Relaxed structures: Ag4TeO4S

In Ag4TeO4S, one S atom in 4 was replaced by P, As or Se. All runs used one cell of 40 atoms, in which the atoms and the lattice relaxed.

Ag4TeO4S (P213), relaxed in r2SCAN+rVV10:
{"group": "P2_13", "cell": {"a": 8.646}, "sites": [["Ag", "4a", 0.0079, 0.4921, 0.5079], ["Ag", "12b", 0.0281, 0.093, 0.2953], ["O", "4a", 0.2252, 0.7252, 0.7748], ["O", "12b", 0.0078, 0.7211, 0.9552], ["S", "4a", 0.1272, 0.6272, 0.8728], ["Te", "4a", 0.1857, 0.8143, 0.3143]]}

Ag4TeO4S (P213), relaxed in r2SCANh:
{"group": "P2_13", "cell": {"a": 8.748}, "sites": [["Ag", "4a", 0.0088, 0.4912, 0.5088], ["Ag", "12b", 0.0245, 0.1013, 0.2934], ["O", "4a", 0.2243, 0.7243, 0.7757], ["O", "12b", 0.016, 0.7215, 0.9594], ["S", "4a", 0.1278, 0.6278, 0.8722], ["Te", "4a", 0.1759, 0.8241, 0.3241]]}

Ag4TeO4S (P213), relaxed in HSE06:
{"group": "P2_13", "cell": {"a": 8.881}, "sites": [["Ag", "4a", 0.0097, 0.4903, 0.5097], ["Ag", "12b", 0.0198, 0.1105, 0.2912], ["O", "4a", 0.2248, 0.7248, 0.7752], ["O", "12b", 0.03, 0.7235, 0.9664], ["S", "4a", 0.1298, 0.6298, 0.8702], ["Te", "4a", 0.1639, 0.8361, 0.3361]]}

P substituting for S in Ag4TeO4S (P213), 1 in 4, relaxed in r2SCAN:
{"group": "R3", "cell": {"a": 12.45, "c": 14.837}, "sites": [["Ag", "3a", 0, 0, 0.9972], ["Ag", "9b", 0.0101, 0.6201, 0.5898], ["Ag", "9b", 0.0171, 0.5045, 0.0015], ["Ag", "9b", 0.0668, 0.8214, 0.7217], ["Ag", "9b", 0.1527, 0.0402, 0.1488], ["Ag", "9b", 0.1708, 0.1413, 0.5418], ["O", "3a", 0, 0, 0.2724], ["O", "9b", 0.0601, 0.1742, 0.8996], ["O", "9b", 0.0642, 0.3697, 0.9153], ["O", "9b", 0.0652, 0.1344, 0.4138], ["O", "9b", 0.077, 0.4099, 0.4412], ["O", "9b", 0.156, 0.3552, 0.5737], ["P", "3a", 0, 0, 0.3755], ["S", "9b", 0.0902, 0.4178, 0.5413], ["Te", "3a", 0, 0, 0.6729], ["Te", "9b", 0.0533, 0.5978, 0.7722]]}

P substituting for S in Ag4TeO4S (P213), 1 in 4, relaxed in PBEsol:
{"group": "R3", "cell": {"a": 12.316, "c": 14.691}, "sites": [["Ag", "3a", 0, 0, 0.9983], ["Ag", "9b", 0.0077, 0.6197, 0.5871], ["Ag", "9b", 0.0165, 0.5059, 0.0013], ["Ag", "9b", 0.0671, 0.8174, 0.7222], ["Ag", "9b", 0.1538, 0.0449, 0.1476], ["Ag", "9b", 0.1687, 0.1402, 0.5443], ["O", "3a", 0, 0, 0.2718], ["O", "9b", 0.0006, 0.2556, 0.7727], ["O", "9b", 0.0634, 0.1747, 0.9007], ["O", "9b", 0.0663, 0.1366, 0.4152], ["O", "9b", 0.067, 0.3734, 0.9148], ["O", "9b", 0.1559, 0.355, 0.5745], ["P", "3a", 0, 0, 0.3761], ["S", "9b", 0.0894, 0.4184, 0.5412], ["Te", "3a", 0, 0, 0.6771], ["Te", "9b", 0.0501, 0.5913, 0.7705]]}

P substituting for S in Ag4TeO4S (P213), 1 in 4, relaxed in r2SCAN+rVV10:
{"group": "R3", "cell": {"a": 12.304, "c": 14.678}, "sites": [["Ag", "3a", 0, 0, 0.9973], ["Ag", "9b", 0.0086, 0.6198, 0.5856], ["Ag", "9b", 0.0177, 0.5053, 0.0018], ["Ag", "9b", 0.0681, 0.8179, 0.7228], ["Ag", "9b", 0.1556, 0.0459, 0.1482], ["Ag", "9b", 0.1678, 0.1353, 0.5438], ["O", "3a", 0, 0, 0.2726], ["O", "9b", 0.0003, 0.2629, 0.7739], ["O", "9b", 0.0576, 0.1352, 0.4161], ["O", "9b", 0.0585, 0.1707, 0.8958], ["O", "9b", 0.0666, 0.369, 0.9191], ["O", "9b", 0.1561, 0.3533, 0.5736], ["P", "3a", 0, 0, 0.3766], ["S", "9b", 0.0898, 0.4171, 0.5411], ["Te", "3a", 0, 0, 0.6806], ["Te", "9b", 0.0485, 0.5879, 0.7691]]}

As substituting for S in Ag4TeO4S (P213), 1 in 4, relaxed in r2SCAN:
{"group": "R3", "cell": {"a": 12.471, "c": 14.963}, "sites": [["Ag", "3a", 0, 0, 0.9944], ["Ag", "9b", 0.0071, 0.6192, 0.5924], ["Ag", "9b", 0.012, 0.4992, 0.0013], ["Ag", "9b", 0.0666, 0.822, 0.7213], ["Ag", "9b", 0.154, 0.0387, 0.1431], ["Ag", "9b", 0.1708, 0.1438, 0.5424], ["As", "3a", 0, 0, 0.3744], ["O", "3a", 0, 0, 0.2624], ["O", "9b", 0.0013, 0.2548, 0.7758], ["O", "9b", 0.0636, 0.1453, 0.4185], ["O", "9b", 0.0641, 0.1768, 0.9007], ["O", "9b", 0.0655, 0.3707, 0.9141], ["O", "9b", 0.1566, 0.3586, 0.5746], ["S", "9b", 0.09, 0.4197, 0.5419], ["Te", "3a", 0, 0, 0.6715], ["Te", "9b", 0.0531, 0.5999, 0.7731]]}

As substituting for S in Ag4TeO4S (P213), 1 in 4, relaxed in PBEsol:
{"group": "R3", "cell": {"a": 12.338, "c": 14.812}, "sites": [["Ag", "3a", 0, 0, 0.9956], ["Ag", "9b", 0.0042, 0.6183, 0.5895], ["Ag", "9b", 0.0116, 0.5006, 0.0015], ["Ag", "9b", 0.0671, 0.8178, 0.7216], ["Ag", "9b", 0.1552, 0.0435, 0.1422], ["Ag", "9b", 0.1688, 0.1424, 0.5447], ["As", "3a", 0, 0, 0.3751], ["O", "3a", 0, 0, 0.2615], ["O", "9b", 0.0024, 0.2535, 0.7739], ["O", "9b", 0.0639, 0.1478, 0.4204], ["O", "9b", 0.0674, 0.1774, 0.9021], ["O", "9b", 0.0676, 0.3743, 0.9133], ["O", "9b", 0.157, 0.3586, 0.5751], ["S", "9b", 0.0894, 0.4204, 0.5418], ["Te", "3a", 0, 0, 0.6756], ["Te", "9b", 0.0499, 0.593, 0.7713]]}

As substituting for S in Ag4TeO4S (P213), 1 in 4, relaxed in r2SCAN+rVV10:
{"group": "R3", "cell": {"a": 12.325, "c": 14.787}, "sites": [["Ag", "3a", 0, 0, 0.9942], ["Ag", "9b", 0.0048, 0.6186, 0.5878], ["Ag", "9b", 0.0128, 0.4996, 0.002], ["Ag", "9b", 0.0675, 0.8177, 0.7229], ["Ag", "9b", 0.1574, 0.045, 0.142], ["Ag", "9b", 0.1674, 0.1375, 0.5448], ["As", "3a", 0, 0, 0.3752], ["O", "3a", 0, 0, 0.262], ["O", "9b", 0.0026, 0.2625, 0.775], ["O", "9b", 0.0568, 0.1456, 0.4209], ["O", "9b", 0.0631, 0.1732, 0.8963], ["O", "9b", 0.0684, 0.3701, 0.9185], ["O", "9b", 0.1569, 0.3574, 0.5745], ["S", "9b", 0.0893, 0.4192, 0.5418], ["Te", "3a", 0, 0, 0.6801], ["Te", "9b", 0.0478, 0.5888, 0.7697]]}

Se substituting for S in Ag4TeO4S (P213), 1 in 4, relaxed in r2SCAN:
{"group": "R3", "cell": {"a": 12.397, "c": 15.244}, "sites": [["Ag", "3a", 0, 0, 0.9892], ["Ag", "9b", 0.0004, 0.4887, 0.0019], ["Ag", "9b", 0.002, 0.6178, 0.5957], ["Ag", "9b", 0.0691, 0.8214, 0.7227], ["Ag", "9b", 0.1542, 0.0392, 0.1349], ["Ag", "9b", 0.1631, 0.1479, 0.5458], ["O", "3a", 0, 0, 0.2654], ["O", "9b", 0.0036, 0.2631, 0.7783], ["O", "9b", 0.0535, 0.1421, 0.4135], ["O", "9b", 0.0658, 0.1796, 0.8988], ["O", "9b", 0.072, 0.3765, 0.9148], ["O", "9b", 0.1497, 0.3543, 0.5751], ["S", "9b", 0.0843, 0.4174, 0.5426], ["Se", "3a", 0, 0, 0.3727], ["Te", "3a", 0, 0, 0.6771], ["Te", "9b", 0.0481, 0.5971, 0.7746]]}

Se substituting for S in Ag4TeO4S (P213), 1 in 4, relaxed in PBEsol:
{"group": "R3", "cell": {"a": 12.264, "c": 15.079}, "sites": [["Ag", "3a", 0, 0, 0.9909], ["Ag", "9b", 0.0001, 0.4905, 0.0019], ["Ag", "9b", 0.0001, 0.6182, 0.5925], ["Ag", "9b", 0.0697, 0.8174, 0.7229], ["Ag", "9b", 0.1552, 0.0437, 0.1351], ["Ag", "9b", 0.1599, 0.1442, 0.5479], ["O", "3a", 0, 0, 0.2644], ["O", "9b", 0.0049, 0.2621, 0.7762], ["O", "9b", 0.0543, 0.1448, 0.4155], ["O", "9b", 0.0687, 0.1798, 0.9], ["O", "9b", 0.0735, 0.3798, 0.9142], ["O", "9b", 0.1505, 0.3542, 0.575], ["S", "9b", 0.0007, 0.2493, 0.8757], ["Se", "3a", 0, 0, 0.3735], ["Te", "3a", 0, 0, 0.682], ["Te", "9b", 0.0449, 0.5905, 0.7729]]}

Se substituting for S in Ag4TeO4S (P213), 1 in 4, relaxed in r2SCAN+rVV10:
{"group": "R3", "cell": {"a": 12.259, "c": 15.077}, "sites": [["Ag", "3a", 0, 0, 0.9898], ["Ag", "9b", 0.0506, 0.7169, 0.9261], ["Ag", "9b", 0.0695, 0.8176, 0.7251], ["Ag", "9b", 0.1557, 0.3341, 0.3345], ["Ag", "9b", 0.1574, 0.1448, 0.5474], ["Ag", "9b", 0.1575, 0.0446, 0.1344], ["O", "3a", 0, 0, 0.2633], ["O", "9b", 0.0035, 0.2684, 0.778], ["O", "9b", 0.0496, 0.1428, 0.4132], ["O", "9b", 0.0645, 0.1754, 0.895], ["O", "9b", 0.074, 0.3748, 0.9187], ["O", "9b", 0.1514, 0.3541, 0.5756], ["S", "9b", 0.0849, 0.4176, 0.5427], ["Se", "3a", 0, 0, 0.3718], ["Te", "3a", 0, 0, 0.6845], ["Te", "9b", 0.0432, 0.5875, 0.7728]]}

Se substituting for S in Ag4TeO4S (P213), 1 in 4, relaxed in r2SCANh:
{"group": "R3", "cell": {"a": 12.406, "c": 15.268}, "sites": [["Ag", "3a", 0, 0, 0.9895], ["Ag", "9b", 0.0001, 0.4887, 0.0017], ["Ag", "9b", 0.0044, 0.6178, 0.5967], ["Ag", "9b", 0.0707, 0.8247, 0.7225], ["Ag", "9b", 0.1545, 0.0369, 0.136], ["Ag", "9b", 0.1639, 0.1496, 0.5438], ["O", "3a", 0, 0, 0.2647], ["O", "9b", 0.001, 0.2601, 0.7794], ["O", "9b", 0.0543, 0.1414, 0.4115], ["O", "9b", 0.0635, 0.1795, 0.9003], ["O", "9b", 0.0689, 0.3753, 0.9142], ["O", "9b", 0.1503, 0.3534, 0.5755], ["S", "9b", 0.0853, 0.4164, 0.5431], ["Se", "3a", 0, 0, 0.3714], ["Te", "3a", 0, 0, 0.6736], ["Te", "9b", 0.0502, 0.6015, 0.7756]]}

Se substituting for S in Ag4TeO4S (P213), 1 in 4, relaxed in HSE06:
{"group": "R3", "cell": {"a": 12.594, "c": 15.497}, "sites": [["Ag", "3a", 0, 0, 0.9892], ["Ag", "9b", 0.0006, 0.4885, 0.0018], ["Ag", "9b", 0.009, 0.619, 0.6015], ["Ag", "9b", 0.0706, 0.8321, 0.7201], ["Ag", "9b", 0.1514, 0.0282, 0.1375], ["Ag", "9b", 0.171, 0.1546, 0.5395], ["O", "3a", 0, 0, 0.2647], ["O", "9b", 0.0603, 0.3756, 0.9075], ["O", "9b", 0.062, 0.1851, 0.9087], ["O", "9b", 0.0628, 0.1405, 0.4084], ["O", "9b", 0.0869, 0.4169, 0.448], ["O", "9b", 0.1507, 0.3524, 0.5759], ["S", "9b", 0.0871, 0.4148, 0.5439], ["Se", "3a", 0, 0, 0.3696], ["Te", "3a", 0, 0, 0.6608], ["Te", "9b", 0.0488, 0.774, 0.1124]]}
